SrCaCdAsP (Cmc21)

SrCaCdAsP was modelled from SrCaMgAsSb (Cmc21) by replacing Mg by Cd, then replacing Sb by P.

How was it computed?
HSE06: hybrid DFT (our DFT code), gave the structure
r2SCAN: meta-GGA DFT (our DFT code), relaxed for itself
HISS+SOC: hybrid DFT (our DFT code), relaxed for itself

Computing times, on virtual CPUs of a shared AMD EPYC server
Method | k-points | One run
HSE06 (our DFT code) | 5×3×5 | 2.2 min on 4 CPUs
r2SCAN (our DFT code) | 6×4×6 | 1.7 min on 1 CPU
LAK (VASP) | 6×4×6 | not given
HISS+SOC (our DFT code) | 4×3×4 | 3.8 min on 12 CPUs
One run is the wall time to compute the 10-atom cell from scratch, at fixed geometry with those k-points, plus any analysis of its bands, orbitals and charges, which differs between methods. Semilocal runs correct the energies, forces and stresses of HSE06 (our DFT code) and HISS+SOC (our DFT code) for a coarse k-mesh, and a single run's time leaves them out.

The formation energy's elemental references include orthorhombic P. HISS is a doubly range-separated hybrid on PBE, with exact exchange only at middle range.

What does the calculation predict?
Property | HSE06 | r2SCAN | HISS+SOC
Band gap (eV) | 1.56 | 1.30 | 1.85
Formation energy (eV/atom) | −1.065 | −1.143 | n/a
Volume per atom (Å³) | 25.83 | 25.76 | 25.70
Harmonic-mean hole mass (m_e) | n/a | 0.37 | 0.27

In HSE06 the gap is direct. SOGGA typically makes a semiconductor's gap 1.2 eV too narrow. SOGGA in the program VASP disagrees on the band gap, giving 0.75 eV. WC in the program Quantum ESPRESSO disagrees on the band gap, giving 0.76 eV.

What is known of its stability?
At 0 K, HSE06 finds no imaginary vibration at the zone centre.

Where are the atoms?
The crystal is orthorhombic (Cmc21). Its primitive cell in extended XYZ format, in Å:
10
Lattice="-4.3343 0 0 0 -6.9535 0 -2.1672 0 8.5699" pbc="T T T"
Cd -2.167 -4.782 1.66
Cd -4.334 -1.305 6.91
Ca -2.167 -5.918 8.109
Ca -4.334 -2.442 0.461
As -2.167 -0.492 5.593
As -4.334 -3.968 2.977
Sr -2.167 -3.784 5.223
Sr -4.334 -0.307 3.347
P -2.167 -0.428 0.975
P -4.334 -3.905 7.595